Magnetic moments of Ti6Fe7Al16 (Immm)

The starting structure is Materials Project mp-1208277.

VASP relaxed the atoms and the lattice in PBE, with PBE PAW potentials (Al, Ti_pv, Fe_pv), a 520 eV cutoff, Gaussian smearing of 0.1 eV and 4×4×4 k-points along the computed cell's own vectors. The spins are collinear and spin–orbit coupling is left out, so no moment has an orbital part. An atom's moment is the part within a sphere round it, so the atoms' moments needn't add up to the cell's. In a test, such moments on V to Ni lay typically 0.2 to 0.4 μB from measured ordered moments. In a test, a search of spin orders like the one below ended with antiparallel spins for three in four known antiferromagnets, and with parallel ones for seven in eight ferromagnets.

Computing times, on virtual CPUs of a shared Intel Xeon server
Method | k-points | Work | Runs | Total CPU time
PBE (VASP) | 4×4×4 | 1 cell of 29 atoms, relaxed | 6 | 6.7 h
A total includes any relaxation, mostly from another method's geometry, and further runs for band edges, spin states, other properties or references, whose cells and meshes can differ.

The relaxed crystal lies within 0.1 Å of the higher symmetry Fm-3m. In a test of crystals so near a higher symmetry, about one in twenty had stopped over 1 meV per atom short of its minimum. The PBE formation energy is against the pure elements, each relaxed by the same method, and has no fitted corrections. In a test on known compounds, such values lay typically 0.05 eV per atom from measured enthalpies, and over 0.18 in one case of ten. It doesn't show whether the crystal is stable against other compounds.

Property | Method and value
Net spin moment of the 29-atom cell | PBE gives 3.69 μB
Formation energy | PBE gives −0.374 eV/atom
Volume | PBE gives 14.29 Å³ per atom

In PBE the state given has antiparallel spins that don't cancel, and no gap or one of under 0.1 eV. Its spins started with sizes of 3 μB on Fe. The crystal was first relaxed from a start with parallel spins, and two other patterns of signs were then tried at that geometry. The lower lay 4 meV per atom of Fe below the first state, so it was relaxed in its turn and is the one given. The first had antiparallel spins that don't cancel, with a net moment of 4.89 μB for this cell. So small a difference leaves the true order open. The relaxation kept the symmetry of the atoms and their starting spins. Any distortions of under 0.02 Å were then averaged out. The crystal started in the space group Fm-3m and ended in Immm. That change may belong to this one state at 0 K, and need not be seen in a sample.

The crystal is orthorhombic (Immm). Its 29-atom cell in extended XYZ format, in Å:
29
Lattice="-0.0033 5.914 5.9242 5.914 -0.0033 5.9242 5.9107 5.9107 0" pbc="T T T"
Al 4.028 4.028 4.03
Al 7.793 7.793 7.819
Al 7.793 7.793 4.03
Al 7.791 4.031 7.804
Al 4.028 4.028 7.819
Al 4.031 7.791 4.044
Al 4.031 7.791 7.804
Al 7.791 4.031 4.044
Al 1.412 1.412 1.409
Al 10.409 10.409 10.439
Al 4.498 4.498 1.409
Al 4.507 1.404 4.507
Al 7.323 7.323 10.439
Al 7.314 10.418 7.342
Al 1.404 4.507 4.507
Al 10.418 7.314 7.342
Ti 3.438 5.905 5.924
Ti 8.383 5.917 5.924
Ti 5.905 3.438 5.924
Ti 5.917 8.383 5.924
Ti 5.911 5.911 3.442
Ti 5.911 5.911 8.406
Fe -0.002 2.957 2.962
Fe 5.912 2.954 2.962
Fe 2.957 -0.002 2.962
Fe 2.954 5.912 2.962
Fe 2.955 2.955 0
Fe 2.955 2.955 5.924
Fe 0 0 0

Spin moments in μB, in the same order of atoms:
PBE: 0.00 0.00 0.00 −0.01 0.00 −0.01 −0.01 −0.01 0.00 0.00 0.00 0.00 0.00 0.00 0.00 0.00 0.24 0.24 0.24 0.24 0.16 0.16 0.76 0.76 0.76 0.76 0.57 −1.11 −0.46